Relaxed structures: Ga4AlN2P3

In Ga4AlN2P3, every P atom was replaced by As or Sb. Each began in the structure of Ga4AlN2P3, and the atoms and the lattice relaxed within its symmetry.

Ga4AlN2P3 (R3m), relaxed in r2SCAN+SOC:
{"group": "R3m", "cell": {"a": 3.6, "c": 44.184}, "sites": [["Al", "3a", 0, 0, 0.392], ["Ga", "3a", 0, 0, 0.0033], ["Ga", "3a", 0, 0, 0.2064], ["Ga", "3a", 0, 0, 0.5964], ["Ga", "3a", 0, 0, 0.7995], ["N", "3a", 0, 0, 0.3495], ["N", "3a", 0, 0, 0.5522], ["P", "3a", 0, 0, 0.1534], ["P", "3a", 0, 0, 0.7469], ["P", "3a", 0, 0, 0.9505]]}

Ga4AlN2P3 (R3m), relaxed in HISS:
{"group": "R3m", "cell": {"a": 3.574, "c": 44.006}, "sites": [["Al", "3a", 0, 0, 0.6081], ["Ga", "3a", 0, 0, 0.2005], ["Ga", "3a", 0, 0, 0.4037], ["Ga", "3a", 0, 0, 0.7936], ["Ga", "3a", 0, 0, 0.9967], ["N", "3a", 0, 0, 0.4477], ["N", "3a", 0, 0, 0.6506], ["P", "3a", 0, 0, 0.0494], ["P", "3a", 0, 0, 0.2532], ["P", "3a", 0, 0, 0.8465]]}

Ga4AlN2As3 (R3m), relaxed in r2SCAN:
{"group": "R3m", "cell": {"a": 3.693, "c": 45.487}, "sites": [["Al", "3a", 0, 0, 0.6096], ["As", "3a", 0, 0, 0.0493], ["As", "3a", 0, 0, 0.2537], ["As", "3a", 0, 0, 0.8458], ["Ga", "3a", 0, 0, 0.2009], ["Ga", "3a", 0, 0, 0.4046], ["Ga", "3a", 0, 0, 0.7921], ["Ga", "3a", 0, 0, 0.9959], ["N", "3a", 0, 0, 0.4474], ["N", "3a", 0, 0, 0.6507]]}

Ga4AlN2As3 (R3m), relaxed in PBEsol:
{"group": "R3m", "cell": {"a": 3.678, "c": 45.644}, "sites": [["Al", "3a", 0, 0, 0.39], ["As", "3a", 0, 0, 0.1545], ["As", "3a", 0, 0, 0.7465], ["As", "3a", 0, 0, 0.9509], ["Ga", "3a", 0, 0, 0.0042], ["Ga", "3a", 0, 0, 0.2082], ["Ga", "3a", 0, 0, 0.5951], ["Ga", "3a", 0, 0, 0.799], ["N", "3a", 0, 0, 0.349], ["N", "3a", 0, 0, 0.5525]]}

Ga4AlN2As3 (R3m), relaxed in r2SCAN+SOC:
{"group": "R3m", "cell": {"a": 3.693, "c": 45.481}, "sites": [["Al", "3a", 0, 0, 0.3904], ["As", "3a", 0, 0, 0.1542], ["As", "3a", 0, 0, 0.7463], ["As", "3a", 0, 0, 0.9507], ["Ga", "3a", 0, 0, 0.004], ["Ga", "3a", 0, 0, 0.2079], ["Ga", "3a", 0, 0, 0.5954], ["Ga", "3a", 0, 0, 0.7991], ["N", "3a", 0, 0, 0.3493], ["N", "3a", 0, 0, 0.5526]]}

Ga4AlN2As3 (R3m), relaxed in HSE06:
{"group": "R3m", "cell": {"a": 3.694, "c": 45.541}, "sites": [["Al", "3a", 0, 0, 0.3904], ["As", "3a", 0, 0, 0.1542], ["As", "3a", 0, 0, 0.7462], ["As", "3a", 0, 0, 0.9508], ["Ga", "3a", 0, 0, 0.0042], ["Ga", "3a", 0, 0, 0.2079], ["Ga", "3a", 0, 0, 0.5954], ["Ga", "3a", 0, 0, 0.7991], ["N", "3a", 0, 0, 0.3493], ["N", "3a", 0, 0, 0.5527]]}

Ga4AlN2As3 (R3m), relaxed in HISS:
{"group": "R3m", "cell": {"a": 3.669, "c": 45.155}, "sites": [["Al", "3a", 0, 0, 0.3906], ["As", "3a", 0, 0, 0.1542], ["As", "3a", 0, 0, 0.7463], ["As", "3a", 0, 0, 0.9507], ["Ga", "3a", 0, 0, 0.0039], ["Ga", "3a", 0, 0, 0.2076], ["Ga", "3a", 0, 0, 0.5955], ["Ga", "3a", 0, 0, 0.7992], ["N", "3a", 0, 0, 0.3493], ["N", "3a", 0, 0, 0.5527]]}

Ga4AlN2Sb3 (R3m), unstable to distortion according to a learned potential, relaxed in r2SCAN:
{"group": "R3m", "cell": {"a": 3.891, "c": 48.991}, "sites": [["Al", "3a", 0, 0, 0.3864], ["Ga", "3a", 0, 0, 0.0057], ["Ga", "3a", 0, 0, 0.211], ["Ga", "3a", 0, 0, 0.5928], ["Ga", "3a", 0, 0, 0.7987], ["N", "3a", 0, 0, 0.3487], ["N", "3a", 0, 0, 0.5535], ["Sb", "3a", 0, 0, 0.1561], ["Sb", "3a", 0, 0, 0.7459], ["Sb", "3a", 0, 0, 0.9513]]}

Ga4AlN2Sb3 (R3m), unstable to distortion according to a learned potential, relaxed in PBEsol:
{"group": "R3m", "cell": {"a": 3.834, "c": 49.54}, "sites": [["Al", "3a", 0, 0, 0.6147], ["Ga", "3a", 0, 0, 0.2017], ["Ga", "3a", 0, 0, 0.4076], ["Ga", "3a", 0, 0, 0.7881], ["Ga", "3a", 0, 0, 0.9941], ["N", "3a", 0, 0, 0.4465], ["N", "3a", 0, 0, 0.652], ["Sb", "3a", 0, 0, 0.0481], ["Sb", "3a", 0, 0, 0.2541], ["Sb", "3a", 0, 0, 0.843]]}

Ga4AlN2Sb3 (R3m), unstable to distortion according to a learned potential, relaxed in r2SCAN+SOC:
{"group": "R3m", "cell": {"a": 3.891, "c": 48.975}, "sites": [["Al", "3a", 0, 0, 0.3864], ["Ga", "3a", 0, 0, 0.0057], ["Ga", "3a", 0, 0, 0.211], ["Ga", "3a", 0, 0, 0.5928], ["Ga", "3a", 0, 0, 0.7987], ["N", "3a", 0, 0, 0.3487], ["N", "3a", 0, 0, 0.5535], ["Sb", "3a", 0, 0, 0.1561], ["Sb", "3a", 0, 0, 0.7458], ["Sb", "3a", 0, 0, 0.9513]]}

Ga4AlN2Sb3 (R3m), unstable to distortion according to a learned potential, relaxed in HSE06:
{"group": "R3m", "cell": {"a": 3.883, "c": 48.98}, "sites": [["Al", "3a", 0, 0, 0.3865], ["Ga", "3a", 0, 0, 0.0059], ["Ga", "3a", 0, 0, 0.2108], ["Ga", "3a", 0, 0, 0.5928], ["Ga", "3a", 0, 0, 0.7986], ["N", "3a", 0, 0, 0.3487], ["N", "3a", 0, 0, 0.5535], ["Sb", "3a", 0, 0, 0.156], ["Sb", "3a", 0, 0, 0.7457], ["Sb", "3a", 0, 0, 0.9514]]}

Ga4AlN2Sb3 (R3m), unstable to distortion according to a learned potential, relaxed in HISS:
{"group": "R3m", "cell": {"a": 3.864, "c": 48.527}, "sites": [["Al", "3a", 0, 0, 0.3868], ["Ga", "3a", 0, 0, 0.0057], ["Ga", "3a", 0, 0, 0.2103], ["Ga", "3a", 0, 0, 0.5928], ["Ga", "3a", 0, 0, 0.7989], ["N", "3a", 0, 0, 0.3488], ["N", "3a", 0, 0, 0.5535], ["Sb", "3a", 0, 0, 0.1559], ["Sb", "3a", 0, 0, 0.7459], ["Sb", "3a", 0, 0, 0.9513]]}

Ga4AlN2As3 (R3m), held on the lattice of Ga4AlN2P3, relaxed in r2SCAN:
{"group": "R3m", "cell": {"a": 3.6, "c": 44.187}, "sites": [["Al", "3a", 0, 0, 0.3903], ["As", "3a", 0, 0, 0.1546], ["As", "3a", 0, 0, 0.7465], ["As", "3a", 0, 0, 0.951], ["Ga", "3a", 0, 0, 0.0043], ["Ga", "3a", 0, 0, 0.2081], ["Ga", "3a", 0, 0, 0.5953], ["Ga", "3a", 0, 0, 0.7992], ["N", "3a", 0, 0, 0.3486], ["N", "3a", 0, 0, 0.552]]}

Ga4AlN2As3 (R3m), held on the lattice of Ga4AlN2P3, relaxed in PBEsol:
{"group": "R3m", "cell": {"a": 3.588, "c": 44.256}, "sites": [["Al", "3a", 0, 0, 0.3899], ["As", "3a", 0, 0, 0.155], ["As", "3a", 0, 0, 0.7466], ["As", "3a", 0, 0, 0.9512], ["Ga", "3a", 0, 0, 0.0045], ["Ga", "3a", 0, 0, 0.2085], ["Ga", "3a", 0, 0, 0.5951], ["Ga", "3a", 0, 0, 0.7991], ["N", "3a", 0, 0, 0.3482], ["N", "3a", 0, 0, 0.5519]]}

Ga4AlN2As3 (R3m), held on the lattice of Ga4AlN2P3, relaxed in r2SCAN+SOC:
{"group": "R3m", "cell": {"a": 3.6, "c": 44.184}, "sites": [["Al", "3a", 0, 0, 0.3903], ["As", "3a", 0, 0, 0.1546], ["As", "3a", 0, 0, 0.7465], ["As", "3a", 0, 0, 0.951], ["Ga", "3a", 0, 0, 0.0043], ["Ga", "3a", 0, 0, 0.2082], ["Ga", "3a", 0, 0, 0.5954], ["Ga", "3a", 0, 0, 0.7992], ["N", "3a", 0, 0, 0.3486], ["N", "3a", 0, 0, 0.552]]}

Ga4AlN2As3 (R3m), held on the lattice of Ga4AlN2P3, relaxed in HSE06:
{"group": "R3m", "cell": {"a": 3.599, "c": 44.272}, "sites": [["Al", "3a", 0, 0, 0.3902], ["As", "3a", 0, 0, 0.1547], ["As", "3a", 0, 0, 0.7463], ["As", "3a", 0, 0, 0.9511], ["Ga", "3a", 0, 0, 0.0044], ["Ga", "3a", 0, 0, 0.2081], ["Ga", "3a", 0, 0, 0.5953], ["Ga", "3a", 0, 0, 0.7991], ["N", "3a", 0, 0, 0.3486], ["N", "3a", 0, 0, 0.5521]]}

Ga4AlN2As3 (R3m), held on the lattice of Ga4AlN2P3, relaxed in HISS:
{"group": "R3m", "cell": {"a": 3.574, "c": 44.006}, "sites": [["Al", "3a", 0, 0, 0.3904], ["As", "3a", 0, 0, 0.1546], ["As", "3a", 0, 0, 0.7465], ["As", "3a", 0, 0, 0.951], ["Ga", "3a", 0, 0, 0.0041], ["Ga", "3a", 0, 0, 0.2078], ["Ga", "3a", 0, 0, 0.5954], ["Ga", "3a", 0, 0, 0.7992], ["N", "3a", 0, 0, 0.3487], ["N", "3a", 0, 0, 0.5522]]}
